Orthorhombic K2Li4PSb from first principles

K2Li4PSb was derived from K2Li4AsSb (Pmm2) by replacing As by P.

HSE06: hybrid DFT (our DFT code), gave the structure
r2SCAN: meta-GGA DFT (our DFT code), relaxed for itself
PET-MAD-S 1.6: machine-learned potential, relaxed for itself

Computing times, on virtual CPUs of a shared Intel Xeon server
Method | k-points | One run
HSE06 (our DFT code) | 6×4×4 | 2.8 min on 2 CPUs
r2SCAN (our DFT code) | 6×4×4 | 87 s on 1 CPU
HISS (our DFT code) | 4×3×3 | 2 min on 1 CPU
PET-MAD-S 1.6 | n/a | under 1 s on 1 CPU
One run is the wall time to compute the 8-atom cell from scratch, at fixed geometry with those k-points, plus any analysis of its bands, orbitals and charges, which differs between methods. Semilocal runs correct the energies, forces and stresses of HISS (our DFT code) for a coarse k-mesh, and a single run's time leaves them out.

Spin-orbit coupling is left out of the properties listed below, though the crystal holds Sb. The formation energy's elemental references include orthorhombic P.

The crystal is orthorhombic (Pmm2). Its primitive cell in JSON:
{"lattice_angstrom": [[4.5221, 0.0, 0.0], [0.0, 6.798, 0.0], [0.0, 0.0, 6.3933]], "species": ["Li", "Li", "Li", "Li", "K", "K", "P", "Sb"], "fractional": [[0.0, 0.1817, 0.4942], [0.0, 0.8183, 0.4942], [0.5, 0.287, 0.6839], [0.5, 0.713, 0.6839], [0.0, 0.0, 0.009], [0.5, 0.5, 0.2108], [0.5, 0.0, 0.4394], [0.0, 0.5, 0.7684]]}

Band gap (eV): HSE06 gives 1.32, r2SCAN gives 1.19
Formation energy (eV/atom): HSE06 gives −0.623, r2SCAN gives −0.667, PET-MAD-S 1.6 gives −0.666
Volume per atom (Å³): HSE06 gives 24.57, r2SCAN gives 24.65, PET-MAD-S 1.6 gives 24.21
Bulk modulus (GPa): PET-MAD-S 1.6 gives 22

In HSE06 the gap is direct. PBEsol in our DFT code disagrees on the band gap, giving 0.75 eV. Local-orbital PBEsol+D3(BJ) in the program SIESTA disagrees on the volume per atom, giving 22.27 Å³. mBEEF in the program VASP has no result, as its relaxation didn't settle in 14 steps.

At 0 K, HSE06 finds no imaginary vibration at the zone centre.